Relaxed structures: HfTaO4

Superlattices of HfTaO4 and MoTaO4 were built with (001) interfaces. Each has n planes of Hf and then n of Mo, and n was varied. Indices refer to the conventional cell of the ordered crystal (P2/m). On the hexagonal axes of the simpler crystal in which Hf and Ta aren't told apart, (001) is of the type {10-10}. Each stands free: its atoms and lattice relaxed, so the two kinds of layer share one in-plane lattice. The two pure crystals are given unstrained, in the same structure.

HfTaO4 (P2/m), relaxed in rev-vdW-DF2 (VASP):
{"group": "P2/m", "cell": {"a": 4.442, "b": 3.161, "c": 5.53, "beta": 91.18}, "sites": [["Hf", "1a", 0, 0, 0], ["O", "2m", 0.2255, 0, 0.3374], ["O", "2n", 0.2235, 0.5, 0.8308], ["Ta", "1f", 0, 0.5, 0.5]]}

HfMoTa2O8 (P2/m), 1 + 1 superlattice, relaxed in rev-vdW-DF2 (VASP):
{"group": "P2/m", "cell": {"a": 4.768, "b": 3.108, "c": 10.419, "beta": 90.8}, "sites": [["Hf", "1c", 0, 0, 0.5], ["Mo", "1a", 0, 0, 0], ["O", "2m", 0.1817, 0, 0.3176], ["O", "2m", 0.2723, 0, 0.8316], ["O", "2n", 0.2142, 0.5, 0.5886], ["O", "2n", 0.2368, 0.5, 0.0827], ["Ta", "2n", 0.0344, 0.5, 0.7736]]}

HfMoTa2O8 (P2/m), 2 + 2 superlattice, relaxed in r2SCAN+D3(BJ) (VASP):
{"group": "P2/m", "cell": {"a": 4.708, "b": 3.084, "c": 21.223, "beta": 90.15}, "sites": [["Hf", "2m", 0.0205, 0, 0.6347], ["Mo", "2m", 0.0081, 0, 0.8696], ["O", "2m", 0.1746, 0, 0.2826], ["O", "2m", 0.2113, 0, 0.0391], ["O", "2m", 0.2198, 0, 0.5382], ["O", "2m", 0.2931, 0, 0.79], ["O", "2n", 0.1906, 0.5, 0.4169], ["O", "2n", 0.2167, 0.5, 0.92], ["O", "2n", 0.2386, 0.5, 0.6698], ["O", "2n", 0.2466, 0.5, 0.1618], ["Ta", "1b", 0, 0.5, 0], ["Ta", "1f", 0, 0.5, 0.5], ["Ta", "2n", 0.0418, 0.5, 0.7678]]}

HfMoTa2O8 (P2/m), 2 + 2 superlattice, relaxed in rev-vdW-DF2 (VASP):
{"group": "P2/m", "cell": {"a": 4.736, "b": 3.094, "c": 21.251, "beta": 90.3}, "sites": [["Hf", "2m", 0.0249, 0, 0.6346], ["Mo", "2m", 0.011, 0, 0.87], ["O", "2m", 0.1723, 0, 0.2824], ["O", "2m", 0.211, 0, 0.0397], ["O", "2m", 0.222, 0, 0.5385], ["O", "2m", 0.2956, 0, 0.7911], ["O", "2n", 0.1896, 0.5, 0.4165], ["O", "2n", 0.2211, 0.5, 0.9204], ["O", "2n", 0.2425, 0.5, 0.1615], ["O", "2n", 0.2436, 0.5, 0.6706], ["Ta", "1b", 0, 0.5, 0], ["Ta", "1f", 0, 0.5, 0.5], ["Ta", "2n", 0.0458, 0.5, 0.7676]]}

MoTaO4 (P2/m), spin-polarized, relaxed in rev-vdW-DF2 (VASP):
{"group": "P2/m", "cell": {"a": 4.536, "b": 3.167, "c": 5.382, "beta": 92.08}, "sites": [["Mo", "1a", 0, 0, 0], ["O", "2m", 0.224, 0, 0.6577], ["O", "2n", 0.2185, 0.5, 0.1854], ["Ta", "1f", 0, 0.5, 0.5]]}
